Crystal record: LiCrF3 (P213)

This crystal was built from LiMnF3 (P213) by replacing Mn by Cr.

How was it computed?
PBEsol: plane-wave DFT (Quantum ESPRESSO), gave the structure
MACE-MPA-0: machine-learned potential, relaxed for itself

Computing times, on virtual CPUs of a shared server
Method | k-points | One run
PBEsol (Quantum ESPRESSO) | 5×5×5 | 97 s on 8 CPUs
MACE-MPA-0 | n/a | under 1 s on 1 CPU
One run is the wall time to compute the 20-atom cell from scratch, at fixed geometry with those k-points, plus any analysis of its bands, orbitals and charges, which differs between methods.

A machine-learned potential finds that this structure, once disturbed, distorts and gains at least 32 meV per atom. The density of states is a broadened average over interpolated bands, and can be 20% or more from the value at the Fermi level itself. PBEsol often misses the gap of magnetic compounds like this one. Bulk LiCrF3 was computed with parallel spins. At its relaxed geometry under PBEsol, one antiparallel start ends about 80 meV per magnetic atom higher, and no other order was tried.

Where are the atoms?
{"space_group": "P213 (No. 198)", "abc_angstrom": [6.046, 6.046, 6.046], "angles": [90, 90, 90], "sites": [["Li", "4a", 0.1226, 0.8774, 0.3774], ["F", "12b", 0.0115, 0.2309, 0.3762], ["Cr", "4a", 0.3346, 0.3346, 0.3346]]}

What is known of its stability?
At 0 K, MACE-MPA-0 finds it unstable, with imaginary vibration at the zone centre (down to 231i cm⁻¹).

What does the calculation predict?
Property | Method and value
Formation energy (eV/atom) | PBEsol gives −2.414
Spin moment per atom (μB) | PBEsol gives 0.80
Volume per atom (Å³) | PBEsol gives 11.05, MACE-MPA-0 gives 11.68
Density of states within 0.4 eV of E_F (states/eV per atom) | PBEsol gives 0.33

It has no band gap in PBEsol, and the states at the Fermi level are mainly Cr d.